Relaxed structures: WN2

Films of WN2 with (10-11) faces were cut to different thicknesses. Each has the bulk's composition, and bare surfaces. The in-plane lattice was held at the bulk's, and all atoms relaxed.

The (10-11) surface of WN2 (P6422), 7.9 Å film, relaxed in r2SCAN:
18
Lattice="5.8075 0 0 -2.9038 8.1343 0 0 0 19.9541" pbc="T T F"
N 0.829 1.902 6.474
W 1.468 6.349 7.4
N 1.853 8.077 7.482
W -0.033 1.562 7.897
N 2.851 5.438 8.067
N -1.045 3.154 8.313
N 0.026 6.009 8.433
W -1.366 4.814 8.903
N 1.225 1.204 9.267
N -1.679 4.777 10.687
W 1.538 1.167 11.051
N 0.026 8.107 11.522
N 1.858 2.827 11.641
N -0.053 0.543 11.887
W 2.871 4.419 12.057
N 1.853 6.038 12.473
W 1.468 7.766 12.554
N 3.733 4.079 13.48

The (10-11) surface of WN2 (P6422), 7.9 Å film, relaxed in PBEsol:
18
Lattice="5.8158 0 0 -2.9079 8.1454 0 0 0 19.9541" pbc="T T F"
N 0.837 1.868 6.503
W 1.477 6.338 7.354
N 1.863 8.066 7.488
W -0.048 1.537 7.926
N 2.87 5.432 8.016
N -1.059 3.131 8.299
N 0.047 5.973 8.399
W -1.368 4.807 8.863
N 1.197 1.204 9.307
N 4.105 4.786 10.647
W 1.54 1.182 11.091
N 2.955 0.016 11.555
N 1.849 2.858 11.655
N -0.037 0.557 11.938
W 2.86 4.452 12.029
N 1.863 6.069 12.466
W 1.477 7.797 12.6
N 3.745 4.121 13.451

The (10-11) surface of WN2 (P6422), 11.9 Å film, relaxed in r2SCAN:
27
Lattice="5.8075 0 0 -2.9038 8.1343 0 0 0 23.9125" pbc="T T F"
N 0.956 1.701 6.668
W 1.398 6.277 7.203
N 1.888 7.94 7.531
N 2.698 5.182 7.776
W -0.027 1.425 8.027
N -0.127 5.918 8.112
N -1.051 3.061 8.242
W -1.491 4.732 8.666
N 1.123 1.159 9.493
N 4.06 4.855 10.473
W 1.55 1.299 11.26
N 3.02 0.237 11.629
N 1.933 3.078 11.655
W 2.987 4.546 11.956
N 0.116 0.72 12.284
N 1.933 6.013 12.257
W 1.55 7.792 12.652
N 4.06 4.236 13.44
N 1.123 7.932 14.42
W -1.491 4.359 15.246
N -1.051 6.03 15.67
N -0.127 3.173 15.801
W -0.027 7.666 15.885
N 2.698 3.909 16.137
N 1.888 1.151 16.381
W 1.398 2.814 16.709
N 0.956 7.39 17.245

The (10-11) surface of WN2 (P6422), 11.9 Å film, relaxed in PBEsol:
27
Lattice="5.8158 0 0 -2.9079 8.1454 0 0 0 23.9125" pbc="T T F"
N 0.951 1.686 6.666
W 1.416 6.281 7.187
N 1.892 7.948 7.538
N 2.747 5.209 7.743
W -0.043 1.419 8.033
N -0.084 5.892 8.132
N -1.056 3.053 8.225
W -1.477 4.735 8.655
N 1.111 1.178 9.494
N 4.049 4.837 10.464
W 1.532 1.308 11.269
N 2.986 0.228 11.647
N 1.93 3.075 11.679
W 2.988 4.552 11.956
N 1.93 6.028 12.233
N 0.078 0.73 12.265
W 1.532 7.796 12.643
N 4.049 4.266 13.448
N 1.111 7.925 14.418
W -1.477 4.369 15.258
N -1.056 6.05 15.688
N -0.084 3.212 15.78
W -0.043 7.685 15.88
N 2.747 3.894 16.169
N 1.892 1.155 16.375
W 1.416 2.823 16.725
N 0.951 7.418 17.247

The (10-11) surface of WN2 (P6422), 15.8 Å film, relaxed in r2SCAN:
36
Lattice="5.8075 0 0 -2.9038 8.1343 0 0 0 27.8708" pbc="T T F"
N 0.828 1.786 6.57
W 1.361 6.315 7.384
N 1.827 8.011 7.561
W -0.076 1.508 7.98
N 2.676 5.293 8.039
N -1.092 3.139 8.259
N -0.149 6.012 8.331
W -1.489 4.773 8.843
N 1.15 1.251 9.391
N 4.116 4.734 10.653
W 1.58 1.203 11.152
N 3.061 0.103 11.392
N 1.957 2.918 11.74
N 0.143 0.504 12.104
W 2.953 4.427 12.08
N 1.84 5.887 12.238
W 1.522 7.69 12.49
N 3.926 4.214 13.613
N 1.022 7.987 14.258
W -1.382 4.511 15.381
N -1.064 6.314 15.633
N 0.143 3.563 15.767
W 0.05 7.774 15.791
N 1.957 1.149 16.13
N 3.061 3.964 16.479
W 1.58 2.864 16.719
N 1.212 7.467 17.218
N 1.15 2.816 18.48
W 1.415 7.428 19.028
N 2.754 6.189 19.54
N 4.716 0.928 19.612
N -0.227 6.908 19.831
W -0.076 2.559 19.891
N -1.077 4.19 20.31
W -1.543 5.886 20.487
N 0.828 2.281 21.3

The (10-11) surface of WN2 (P6422), 15.8 Å film, relaxed in PBEsol:
36
Lattice="5.8158 0 0 -2.9079 8.1454 0 0 0 27.8708" pbc="T T F"
N 0.863 1.759 6.579
W 1.401 6.309 7.286
N 1.855 8.005 7.523
N 2.745 5.302 7.913
W -0.073 1.482 7.98
N -1.085 3.108 8.224
N -0.079 5.958 8.269
W -1.462 4.769 8.764
N 1.126 1.242 9.413
N 4.089 4.762 10.571
W 1.534 1.254 11.186
N 2.994 0.147 11.492
N 1.928 2.983 11.717
W 2.954 4.483 12.024
N 0.075 0.602 12.139
N 1.865 5.963 12.194
W 1.497 7.741 12.531
N 3.944 4.27 13.547
N 1.036 7.948 14.324
W -1.411 4.477 15.34
N 0.075 3.47 15.732
N -1.043 6.255 15.676
W 0.046 7.735 15.847
N 1.928 1.089 16.154
N 2.994 3.925 16.379
W 1.534 2.818 16.685
N 1.181 7.456 17.3
N 1.126 2.831 18.457
W 1.446 7.449 19.107
N 4.73 0.964 19.647
N 2.829 6.26 19.601
W -0.073 2.591 19.89
N -0.163 6.916 19.957
N -1.053 4.213 20.348
W -1.507 5.909 20.584
N 0.863 2.314 21.292

The (10-11) surface of WN2 (P6422), 15.8 Å film, relaxed in r2SCAN+D3(BJ):
36
Lattice="5.7916 0 0 -2.8958 8.1179 0 0 0 27.8708" pbc="T T F"
N 0.761 1.79 6.586
W 1.319 6.299 7.514
N 1.794 7.996 7.645
W -0.1 1.517 8.022
N 2.621 5.281 8.2
N -1.107 3.15 8.323
N -0.199 6.037 8.459
W -1.508 4.763 8.959
N 1.174 1.269 9.39
N -1.666 4.673 10.77
W 1.64 1.123 11.133
N 3.148 0.037 11.267
N 1.988 2.808 11.811
N 0.235 0.344 12.067
W 2.938 4.343 12.165
N 1.786 5.776 12.294
W 1.55 7.604 12.439
N 3.898 4.155 13.708
N 1.002 8.021 14.163
W -1.346 4.573 15.432
N -1.109 6.4 15.577
W 0.042 7.834 15.705
N 0.235 3.715 15.804
N 1.988 1.251 16.06
N 3.148 4.021 16.603
W 1.64 2.936 16.737
N 1.23 7.504 17.101
N 1.174 2.79 18.481
W 1.388 7.413 18.912
N 2.697 6.139 19.412
N 4.684 0.909 19.548
N -0.275 6.896 19.67
W -0.1 2.542 19.849
N -1.102 4.18 20.226
W -1.577 5.877 20.357
N 0.761 2.269 21.285
